Relaxed structures: SiGe

In strained SiGe, one Si atom in 16 (next to 1 Ge and 3 Si) was replaced by Al or Ga. All runs used one cell of 32 atoms, in which the atoms and the lattice normal to the strained plane relaxed.

SiGe (R3m), under +0.5% of biaxial strain in the (0001) plane ({111} on the underlying cubic axes), relaxed in PBEsol:
{"group": "R3m", "cell": {"a": 7.875, "c": 9.584}, "sites": [["Ge", "3a", 0, 0, 0.2476], ["Ge", "9b", 0.1687, 0.3374, 0.334], ["Si", "3a", 0, 0, 0.9971], ["Si", "9b", 0.1685, 0.3369, 0.5844]]}

Al substituting for Si (next to 1 Ge and 3 Si) in SiGe (R3m), under +0.5% of biaxial strain in the (0001) plane ({111} on the underlying cubic axes), 1 in 16, relaxed in PBEsol:
{"group": "R3m", "cell": {"a": 15.75, "c": 9.617}, "sites": [["Al", "3a", 0, 0, 0.0046], ["Ge", "3a", 0, 0, 0.75], ["Ge", "9b", 0.0011, 0.5006, 0.7536], ["Ge", "9b", 0.0839, 0.1679, 0.6637], ["Ge", "9b", 0.1664, 0.0832, 0.3328], ["Ge", "18c", 0.0834, 0.414, 0.6663], ["Si", "9b", 0.0001, 0.5001, 0.003], ["Si", "9b", 0.0843, 0.1685, 0.4141], ["Si", "9b", 0.1695, 0.0848, 0.0838], ["Si", "18c", 0.0855, 0.4162, 0.4157]]}

Ga substituting for Si (next to 1 Ge and 3 Si) in SiGe (R3m), under +0.5% of biaxial strain in the (0001) plane ({111} on the underlying cubic axes), 1 in 16, relaxed in PBEsol (doubtful):
{"group": "R3m", "cell": {"a": 15.75, "c": 9.597}, "sites": [["Ga", "3a", 0, 0, 0.9944], ["Ge", "3a", 0, 0, 0.2472], ["Ge", "9b", 0.083, 0.1661, 0.6678], ["Ge", "9b", 0.1672, 0.3343, 0.5803], ["Ge", "9b", 0.1676, 0.0838, 0.3354], ["Ge", "18c", 0.0028, 0.2521, 0.0001], ["Si", "9b", 0.0835, 0.1669, 0.9175], ["Si", "9b", 0.1667, 0.3334, 0.3303], ["Si", "9b", 0.1684, 0.0842, 0.5857], ["Si", "18c", 0.0023, 0.2505, 0.251]]}
